Crystal record: Ca4Sn2Se7S (Pm)

Ca4Sn2Se7S was built from Ca2SnS4 (Pbam) by replacing 87.5% of the S by Se in an ordered pattern.

Method
The DFT code relaxed the cell in HSE06, with the DFT code's soft PAW datasets, plane waves to 420 eV, Gaussian smearing of 0.02 eV, and energies, forces and stresses corrected to twice the k-points along each axis by r2SCAN's change. A copy was also relaxed with r2SCAN, the machine-learned potential SevenNet-0 and PBEsol.

Computing times, on virtual CPUs of a shared AMD EPYC server
Method | k-points | One run
HSE06 | 2×1×3 | 80 s on 1 CPU
PBEsol | 4×2×6 | 84 s on 1 CPU
r2SCAN | 4×2×6 | 2.1 min on 1 CPU
SevenNet-0 | n/a | under 1 s on 1 CPU
One run is the wall time to compute the 14-atom cell from scratch, at fixed geometry with those k-points, plus any analysis of its bands, orbitals and charges, which differs between methods. Semilocal runs correct the energies, forces and stresses of HSE06 for a coarse k-mesh, and a single run's time leaves them out.

The formation energy's elemental references include the S8 molecule. The HSE06 k-mesh is coarse, which can put its gap about 0.1 eV off.

Structure
The crystal is monoclinic (Pm). Its primitive cell in extended XYZ format, in Å:
14
Lattice="7.4222 0.0108 0 0.0172 11.8553 0 0 0 4.1077" pbc="T T T"
Se 1.782 0.563 0
Se 5.713 11.228 0
Se 5.49 5.361 0
Se 1.955 6.548 0
Se 6.533 2.424 2.054
Se 4.619 8.407 2.054
Se 2.812 3.499 2.054
S 0.895 9.444 2.054
Ca 0.728 3.74 0
Ca 6.73 8.232 0
Ca 4.457 2.197 0
Ca 2.882 9.589 0
Sn 0.043 11.803 2.054
Sn 3.734 5.951 2.054

Properties
Property | HSE06 | r2SCAN | SevenNet-0 | PBEsol
Band gap (eV) | 0.97 | 0.48 | n/a | 0.05
Formation energy (eV/atom) | −1.401 | −1.486 | −1.295 | −1.308
Volume per atom (Å³) | 25.82 | 25.85 | 26.54 | 25.06
Bulk modulus (GPa) | n/a | n/a | 34 | 50
Harmonic-mean electron mass (m_e) | n/a | 0.301 | n/a | n/a
Shear modulus (GPa) | n/a | n/a | 16 | 26

In HSE06 the gap is indirect.

Stability
At 0 K, HSE06 finds no imaginary vibration at the zone centre. Its HSE06 energy of mixing from Ca2SnS4 and Ca2SnSe4 in the Pbam structure is −5 meV/atom.